Relaxed structures: Ga4BAs4Sb

In Ga4BAs4Sb, every Ga atom was replaced by Al or In. Each began in the structure of Ga4BAs4Sb, and the atoms and the lattice relaxed within its symmetry.

Ga4BAs4Sb (R3m), relaxed in PBEsol (VASP):
{"group": "R3m", "cell": {"a": 3.951, "c": 48.784}, "sites": [["As", "3a", 0, 0, 0.0558], ["As", "3a", 0, 0, 0.4437], ["As", "3a", 0, 0, 0.6549], ["As", "3a", 0, 0, 0.8445], ["B", "3a", 0, 0, 0.4013], ["Ga", "3a", 0, 0, 0.0056], ["Ga", "3a", 0, 0, 0.1952], ["Ga", "3a", 0, 0, 0.6053], ["Ga", "3a", 0, 0, 0.7944], ["Sb", "3a", 0, 0, 0.2491]]}

Al4BAs4Sb (R3m), relaxed in PBEsol (VASP):
{"group": "R3m", "cell": {"a": 3.963, "c": 49.216}, "sites": [["Al", "3a", 0, 0, 0.2055], ["Al", "3a", 0, 0, 0.3945], ["Al", "3a", 0, 0, 0.805], ["Al", "3a", 0, 0, 0.9943], ["As", "3a", 0, 0, 0.1556], ["As", "3a", 0, 0, 0.3449], ["As", "3a", 0, 0, 0.5562], ["As", "3a", 0, 0, 0.9442], ["B", "3a", 0, 0, 0.5984], ["Sb", "3a", 0, 0, 0.7513]]}

In4BAs4Sb (R3m), unstable to distortion according to a learned potential, relaxed in PBEsol (VASP):
{"group": "R3m", "cell": {"a": 4.196, "c": 52.17}, "sites": [["As", "3a", 0, 0, 0.0581], ["As", "3a", 0, 0, 0.4413], ["As", "3a", 0, 0, 0.6558], ["As", "3a", 0, 0, 0.8431], ["B", "3a", 0, 0, 0.4018], ["In", "3a", 0, 0, 0.0078], ["In", "3a", 0, 0, 0.1947], ["In", "3a", 0, 0, 0.6062], ["In", "3a", 0, 0, 0.7927], ["Sb", "3a", 0, 0, 0.2484]]}

Al4BAs4Sb (R3m), held on the lattice of Ga4BAs4Sb, relaxed in r2SCAN (VASP):
{"group": "R3m", "cell": {"a": 3.965, "c": 48.829}, "sites": [["Al", "3a", 0, 0, 0.0053], ["Al", "3a", 0, 0, 0.195], ["Al", "3a", 0, 0, 0.6053], ["Al", "3a", 0, 0, 0.7946], ["As", "3a", 0, 0, 0.0554], ["As", "3a", 0, 0, 0.4441], ["As", "3a", 0, 0, 0.6551], ["As", "3a", 0, 0, 0.8446], ["B", "3a", 0, 0, 0.4017], ["Sb", "3a", 0, 0, 0.2489]]}

Al4BAs4Sb (R3m), held on the lattice of Ga4BAs4Sb, relaxed in PBEsol (VASP):
{"group": "R3m", "cell": {"a": 3.951, "c": 48.784}, "sites": [["Al", "3a", 0, 0, 0.0057], ["Al", "3a", 0, 0, 0.1949], ["Al", "3a", 0, 0, 0.6055], ["Al", "3a", 0, 0, 0.7944], ["As", "3a", 0, 0, 0.0558], ["As", "3a", 0, 0, 0.4438], ["As", "3a", 0, 0, 0.6552], ["As", "3a", 0, 0, 0.8445], ["B", "3a", 0, 0, 0.4015], ["Sb", "3a", 0, 0, 0.2487]]}
